Cs2K3NaI6 (Cm)

This crystal was derived from CsK2Cl3 (P-3m1) by replacing Cl by I, then replacing 25% of the K by Na in an ordered pattern.

The geometry is from r2SCAN (VASP, 450 eV cutoff) under symmetry constraints. Single-point runs followed with the hybrid HSE06 (VASP). Values from PBEsol (VASP) follow a separate relaxation.

Computing times, on virtual CPUs of a shared AMD EPYC server
Method | k-points | One run
r2SCAN (VASP) | 5×5×5 | not given
r2SCAN (GPAW) | 5×5×5 | 24 min on 8 CPUs
PBEsol (VASP) | 5×5×5 | not given
HSE06 (VASP) | 3×3×3 | not given
One run is the wall time to compute the 12-atom cell from scratch, at fixed geometry with those k-points, plus any analysis of its bands, orbitals and charges, which differs between methods.

Spin-orbit coupling is left out of the properties listed below, though the crystal holds I. The formation energy's elemental references include the I2 molecule.

{"space_group": "Cm (No. 8)", "abc_angstrom": [26.779, 5.064, 8.788], "angles": [90, 109.04, 90], "sites": [["I", "2a", 0.2468, 0, 0.2612], ["I", "2a", 0.7434, 0, 0.7309], ["I", "2a", 0.4069, 0, 0.7463], ["I", "2a", 0.9027, 0, 0.2298], ["I", "2a", 0.6021, 0, 0.283], ["I", "2a", 0.0981, 0, 0.7492], ["Na", "2a", 0.1725, 0, 0.5057], ["K", "2a", 0.6723, 0, 0.0059], ["K", "2a", 0.8277, 0, 0.4973], ["K", "2a", 0.3227, 0, 0.9866], ["Cs", "2a", 0.0054, 0, 0.0083], ["Cs", "2a", 0.4993, 0, 0.4958]]}

At 0 K, the machine-learned potential MACE-MPA-0 finds no imaginary vibration in a supercell of 48 atoms. Its r2SCAN energy of mixing from CsK2I3 and CsNa2I3 in the P-3m1 structure is +6 meV/atom.

Method | Band gap (eV) | Formation energy (eV/atom) | Volume per atom (Å³) | Harmonic-mean electron mass (m_e)
r2SCAN | 4.33 | −1.792 | 46.94 | 0.348
HSE06 | 4.71 | n/a | n/a | n/a
PBEsol | 3.68 | −1.597 | 45.06 | 0.319

In r2SCAN the gap is direct in this ordered cell; the valence edge is mainly I p.